Monoclinic InVP2Br2 from first principles

This crystal was derived from InVP2I2 (Pm; itself made from TiSe2 by substitution) by replacing I by Br.

Method
VASP relaxed the cell in PBE+D3(BJ), with PBE PAW potentials (P, V_sv, Br, In_d), a 500 eV cutoff, Gaussian smearing of 0.02 eV. That geometry also served for G0W0@PBEsol (VASP).

Computing times, on virtual CPUs of a shared server
Method | k-points | One run
PBE+D3(BJ) (VASP) | 4×7×5 | 72 s on 1 CPU
r2SCAN (VASP) | 4×7×5 | 4 min on 1 CPU
G0W0@PBEsol (VASP) | 2×3×2 | 9.7 min on 4 CPUs
One run is the wall time to compute the 6-atom cell from scratch, at fixed geometry with those k-points, plus any analysis of its bands, orbitals and charges, which differs between methods.

A machine-learned potential finds that this structure, once disturbed, distorts and gains at least 110 meV per atom. The G0W0@PBEsol k-mesh misses a band edge, which was reached by a step of 0.15 eV along the PBE+D3(BJ) bands. The formation energy's elemental references include the Br2 molecule and orthorhombic P.

Structure
The crystal is monoclinic (Pm). Its primitive cell in POSCAR format:
InVP2Br2
1.0
6.593 0 -0.1549
0 3.5129 0
-0.1075 0 5.4633
P V In Br
2 1 1 2
Direct
0.2836 0 0.6905
0.1519 0.5 0.2937
0.0648 0 0.0159
0.4448 0.5 0.9852
0.8588 0.5 0.7575
0.6961 0 0.2572

Properties
Property | Method and value
Band gap (eV) | PBE+D3(BJ) gives 0.18, G0W0@PBEsol gives 0.34
Formation energy (eV/atom) | PBE+D3(BJ) gives −0.300
Volume per atom (Å³) | PBE+D3(BJ) gives 21.08

The hybrid HSE06 in the program VASP has no result, as it failed a test of convergence. The machine-learned potential SevenNet-0+D3(BJ) has no result, as it relaxes the parent to another structure.